Relaxed structures: YAuBi2

Films of YAuBi2 were cut with (100) or (101) faces. Each has the bulk's composition, and bare surfaces. Indices refer to the conventional cell of the ordered crystal (P4/nmm). On the tetragonal axes of the simpler crystal in which Y and Bi aren't told apart, (100) is of the type {110} and (101) is of the type {112}. The in-plane lattice was held at the bulk's, and all atoms relaxed.

The (100) surface of YAuBi2 (P4/nmm), 9.2 Å film, relaxed in PBEsol:
16
Lattice="4.6222 0 0 0 9.4453 0 0 0 19.9331" pbc="T T F"
Bi 0 1.324 6.298
Bi 2.311 4.58 6.53
Au 2.311 9.17 6.523
Y 0 7.301 6.805
Y 2.311 2.102 8.659
Bi 0 4.658 8.692
Au 0 0.034 8.949
Bi 2.311 7.433 8.916
Bi 0 2.012 11.017
Au 2.311 9.411 10.984
Bi 2.311 4.787 11.241
Y 0 7.343 11.274
Y 2.311 2.144 13.128
Au 0 0.275 13.41
Bi 0 4.865 13.403
Bi 2.311 8.121 13.635

The (101) surface of YAuBi2 (P4/nmm), 8.3 Å film, relaxed in PBEsol:
16
Lattice="10.5156 0 0 0 4.6222 0 0 0 20.8775" pbc="T T F"
Bi 8.303 0 6.668
Bi 4.258 0 7.342
Au 9.741 2.311 7.429
Y 0.832 0 8.431
Y 6.606 2.311 8.4
Bi 3.234 2.311 9.248
Au 8.379 0 9.566
Bi 10.284 2.311 10.314
Bi 5.669 0 10.564
Au 7.573 2.311 11.311
Bi 2.203 0 11.63
Y 4.604 2.311 12.446
Y 9.346 0 12.478
Au 6.211 0 13.448
Bi 1.179 2.311 13.535
Bi 7.649 2.311 14.209
